Relaxed structures: MgLa3O

One point defect at a time was put into MgLa3O: O vacancy; Mg vacancy. The perfect cell has 40 atoms. Its lattice was held, and the atoms relaxed.

A neutral O vacancy in MgLa3O (Pm-3m), 40-atom cell, relaxed in r2SCAN:
{"group": "Pm-3m", "cell": {"a": 10.248}, "sites": [["La", "6e", 0, 0, 0.2569], ["La", "6f", 0.2506, 0.5, 0.5], ["La", "12h", 0, 0.2511, 0.5], ["Mg", "8g", 0.2505, 0.2505, 0.2505], ["O", "1b", 0.5, 0.5, 0.5], ["O", "3c", 0, 0.5, 0.5], ["O", "3d", 0, 0, 0.5]]}

A neutral O vacancy in MgLa3O (Pm-3m), 40-atom cell, relaxed in PBEsol:
{"group": "Pm-3m", "cell": {"a": 10.089}, "sites": [["La", "6e", 0, 0, 0.2555], ["La", "6f", 0.2507, 0.5, 0.5], ["La", "12h", 0, 0.2507, 0.5], ["Mg", "8g", 0.2503, 0.2503, 0.2503], ["O", "1b", 0.5, 0.5, 0.5], ["O", "3c", 0, 0.5, 0.5], ["O", "3d", 0, 0, 0.5]]}

A neutral Mg vacancy in MgLa3O (Pm-3m), 40-atom cell, relaxed in r2SCAN:
{"group": "Pm-3m", "cell": {"a": 10.248}, "sites": [["La", "12i", 0, 0.2506, 0.2506], ["La", "12j", 0.2496, 0.2496, 0.5], ["Mg", "1b", 0.5, 0.5, 0.5], ["Mg", "3c", 0, 0.5, 0.5], ["Mg", "3d", 0, 0, 0.5], ["O", "8g", 0.2493, 0.2493, 0.2493]]}

A neutral Mg vacancy in MgLa3O (Pm-3m), 40-atom cell, relaxed in PBEsol:
{"group": "Pm-3m", "cell": {"a": 10.089}, "sites": [["La", "12i", 0, 0.2497, 0.2497], ["La", "12j", 0.2496, 0.2496, 0.5], ["Mg", "1b", 0.5, 0.5, 0.5], ["Mg", "3c", 0, 0.5, 0.5], ["Mg", "3d", 0, 0, 0.5], ["O", "8g", 0.2495, 0.2495, 0.2495]]}
